Relaxed structures: Ga4Al3As7

In Ga4Al3As7, every Al atom was replaced by B or Sb. Each began in the structure of Ga4Al3As7, and the atoms and the lattice relaxed within its symmetry.

Ga4Al3As7 (R3), relaxed in r2SCAN (VASP):
{"group": "R3", "cell": {"a": 10.613, "c": 9.826}, "sites": [["Al", "9b", 0.143, 0.714, 0.8572], ["As", "3a", 0, 0, 0.1068], ["As", "9b", 0.0479, 0.2385, 0.774], ["As", "9b", 0.1428, 0.7145, 0.107], ["Ga", "3a", 0, 0, 0.8563], ["Ga", "9b", 0.0477, 0.2378, 0.5241]]}

Ga4B3As7 (R3), relaxed in PBEsol (VASP):
{"group": "R3", "cell": {"a": 9.858, "c": 9.139}, "sites": [["As", "3a", 0, 0, 0.1451], ["As", "9b", 0.0776, 0.4899, 0.4456], ["As", "9b", 0.1249, 0.7193, 0.0891], ["B", "9b", 0.1421, 0.7087, 0.8582], ["Ga", "3a", 0, 0, 0.8794], ["Ga", "9b", 0.0509, 0.2432, 0.5156]]}

Ga4Sb3As7 (R3), unstable to distortion according to a learned potential, relaxed in PBEsol (VASP):
{"group": "R3", "cell": {"a": 10.419, "c": 11.433}, "sites": [["As", "3a", 0, 0, 0.032], ["As", "9b", 0.0413, 0.2439, 0.7592], ["As", "9b", 0.1411, 0.716, 0.1311], ["Ga", "3a", 0, 0, 0.8175], ["Ga", "9b", 0.0499, 0.2427, 0.5401], ["Sb", "9b", 0.1787, 0.7194, 0.8698]]}

Ga4Sb3As7 (R3), held on the lattice of Ga4Al3As7, relaxed in r2SCAN (VASP):
{"group": "R3", "cell": {"a": 10.613, "c": 9.826}, "sites": [["As", "3a", 0, 0, 0.0301], ["As", "9b", 0.0409, 0.2405, 0.7539], ["As", "9b", 0.1345, 0.7393, 0.1512], ["Ga", "3a", 0, 0, 0.795], ["Ga", "9b", 0.0694, 0.246, 0.5121], ["Sb", "9b", 0.2062, 0.7481, 0.8911]]}

Ga4Sb3As7 (R3), held on the lattice of Ga4Al3As7, relaxed in PBEsol (VASP):
{"group": "R3", "cell": {"a": 10.611, "c": 9.824}, "sites": [["As", "3a", 0, 0, 0.0542], ["As", "9b", 0.0285, 0.2303, 0.74], ["As", "9b", 0.1314, 0.7585, 0.1618], ["Ga", "3a", 0, 0, 0.8117], ["Ga", "9b", 0.0833, 0.2398, 0.4924], ["Sb", "9b", 0.2191, 0.44, 0.9006]]}
